Tetragonal Ti5RhCo4 from first principles

The starting structure is a calculated one from the Alexandria database (agm003638736).

Structure relaxed by PBEsol in our DFT code. Also run on that structure: the hybrid HSE06 (our DFT code) and r2SCAN (VASP). Relaxed separately: the machine-learned potential SevenNet-l3i5.

Computing times, on virtual CPUs of a shared AMD EPYC server
Method | k-points | One run
PBEsol (our DFT code) | 12×12×2 | 63 s on 2 CPUs
r2SCAN (VASP) | 12×12×2 | not given
HSE06 (our DFT code) | 11×11×2 | 76 s on 12 CPUs
SevenNet-l3i5 | n/a | under 1 s on 1 CPU
One run is the wall time to compute the 10-atom cell from scratch, at fixed geometry with those k-points, plus any analysis of its bands, orbitals and charges, which differs between methods.

HSE06 tends to make a metal's bands too wide and its moments too large, so a GGA is often nearer to measurement. The density of states is a broadened average over interpolated bands, and can be 20% or more from the value at the Fermi level itself. Bulk Ti5RhCo4 was computed with parallel spins. At its relaxed geometry under PBEsol, one antiparallel start ends within 15 meV per magnetic atom, so the true order is left open.

Property | Method and value
Formation energy (eV/atom) | PBEsol gives −0.478, SevenNet-l3i5 gives −0.516
Spin moment per atom (μB) | PBEsol gives 0.27, HSE06 gives 0.45, r2SCAN gives 0.43
Volume per atom (Å³) | PBEsol gives 13.05, SevenNet-l3i5 gives 13.55
Bulk modulus (GPa) | PBEsol gives 185, SevenNet-l3i5 gives 172
Density of states at E_F (states/eV per atom) | PBEsol gives 1.10, HSE06 gives 0.37, r2SCAN gives 0.71
Shear modulus (GPa) | PBEsol gives 53, SevenNet-l3i5 gives 33

It has no band gap in PBEsol, and the states at the Fermi level are mainly Ti d and Co d. It has none in HSE06 either. In VASP, PBEsol converged to another spin state. The hybrid HSE12 in our DFT code has no result, as its electronic state failed the program's own checks.

At 0 K, PBEsol finds no imaginary vibration at the zone centre.

The crystal is tetragonal (P4/mmm). Its primitive cell in extended XYZ format, in Å:
10
Lattice="2.9262 0 0 0 2.9262 0 0 0 15.2456" pbc="T T T"
Ti 0 0 0
Ti 0 0 2.973
Ti 0 0 12.272
Ti 0 0 5.953
Ti 0 0 9.292
Co 1.463 1.463 1.475
Co 1.463 1.463 13.77
Co 1.463 1.463 4.453
Co 1.463 1.463 10.793
Rh 1.463 1.463 7.623